Relaxed structures: NiVTe4

Films of NiVTe4 with (010) faces were cut to different thicknesses. Each has the bulk's composition, and bare surfaces. Indices refer to the conventional cell of the ordered crystal (P21/m). The in-plane lattice was held at the bulk's, and all atoms relaxed.

The (010) surface of NiVTe4 (P21/m), 3.6 Å film, relaxed in PBEsol (GPAW):
12
Lattice="13.0035 -0.122 0 -0.332 6.1057 0 0 0 14.8038" pbc="T T F"
Te 0.076 1.388 6.03
Te 2.754 4.308 6.445
Te 9.516 4.302 6.489
Te 6.503 1.377 6.869
V 11.382 -0.066 7.381
Ni 8.445 -0.05 7.446
V 1.29 6.049 7.423
Ni 4.226 6.033 7.358
Te 6.169 4.607 7.935
Te 3.155 1.682 8.315
Te 9.918 1.676 8.359
Te 12.595 4.596 8.774

The (010) surface of NiVTe4 (P21/m), 5.4 Å film, relaxed in PBEsol (GPAW):
18
Lattice="13.0035 -0.122 0 -0.332 6.1057 0 0 0 16.6075" pbc="T T F"
Te 9.039 4.911 6.156
Te 0.324 1.77 6.269
Te 7.153 0.586 6.46
Te 2.402 4.81 6.924
Ni 4.719 5.667 7.055
V 11.317 0.3 7.155
Ni 8.72 -0.056 8.304
V 0.988 0.377 8.304
Te 4.1 1.496 8.304
Te 9.935 2.126 8.304
Te 5.832 3.796 8.304
Te 12.087 4.341 8.304
V 11.317 0.3 9.452
Ni 4.719 5.667 9.552
Te 2.402 4.81 9.684
Te 7.153 0.586 10.147
Te 0.324 1.77 10.338
Te 9.039 4.911 10.452

The (010) surface of NiVTe4 (P21/m), 7.2 Å film, relaxed in PBEsol (GPAW):
24
Lattice="13.0035 -0.122 0 -0.332 6.1057 0 0 0 18.4113" pbc="T T F"
Te 2.424 5.248 6.298
Te 7.202 0.901 6.356
Te 8.945 4.926 6.385
Te 0.165 1.641 6.467
Ni 4.694 5.944 6.674
V 11.346 0.049 7.365
Te 3.664 1.328 8.1
Te 12.137 4.088 8.239
V 1.207 0.048 8.364
Te 5.779 4.595 8.373
Ni 8.248 -0.076 8.485
Te 10.132 1.697 8.789
Te 2.539 4.287 9.623
Ni 4.423 6.06 9.926
Te 6.893 1.389 10.039
V 11.465 5.936 10.048
Te 0.534 1.896 10.173
Te 9.008 4.656 10.312
V 1.325 5.934 11.046
Ni 7.977 0.039 11.737
Te 12.507 4.342 11.944
Te 3.726 1.058 12.026
Te 10.248 0.736 12.113
Te 5.47 5.083 12.055
